Na2Zn2CTe (Pmm2)

This crystal was built from K2Zn2CTe (Pmm2; itself made from KZnAs by substitution) by replacing K by Na.

Method
GPAW relaxed the cell in PBEsol, with GPAW's PBE PAW data sets, plane waves to 500 eV, Gaussian smearing of 0.02 eV. A copy was also relaxed with the machine-learned potential SevenNet-0 and PBE (Quantum ESPRESSO).

Computing times, on virtual CPUs of a shared server
Method | k-points | One run
PBEsol (GPAW) | 8×6×4 | 96 s on 2 CPUs
PBE (Quantum ESPRESSO) | 8×6×4 | not given
SevenNet-0 | n/a | under 1 s on 1 CPU
One run is the wall time to compute the 6-atom cell from scratch, at fixed geometry with those k-points, plus any analysis of its bands, orbitals and charges, which differs between methods.

Spin-orbit coupling is left out of the properties listed below, though the crystal holds Te. The formation energy's elemental references include diamond-cubic C.

Structure
Orthorhombic, Pmm2 (No. 25), with a = 3.815 Å, b = 4.589 Å, c = 7.100 Å
C 1d (1/2, 1/2, 0.304)
Na 1c (1/2, 0, 0.060), 1a (0, 0, 0.499)
Zn 1b (0, 1/2, 0.239), 1d (1/2, 1/2, 0.575)
Te 1b (0, 1/2, 0.823)

Properties
Property | PBEsol | SevenNet-0 | PBE
Band gap (eV) | 0.26 | n/a | 0.17
Formation energy (eV/atom) | 0.095 | 0.045 | 0.052
Volume per atom (Å³) | 20.72 | 20.94 | 21.77
Bulk modulus (GPa) | n/a | 31 | n/a
Highest TO phonon at Γ (cm⁻¹) | 670 | 644 | n/a

Stability
At 0 K, PBEsol finds it unstable, with imaginary vibration at the zone centre (down to 26i cm⁻¹). In PBEsol it is unstable against its elements.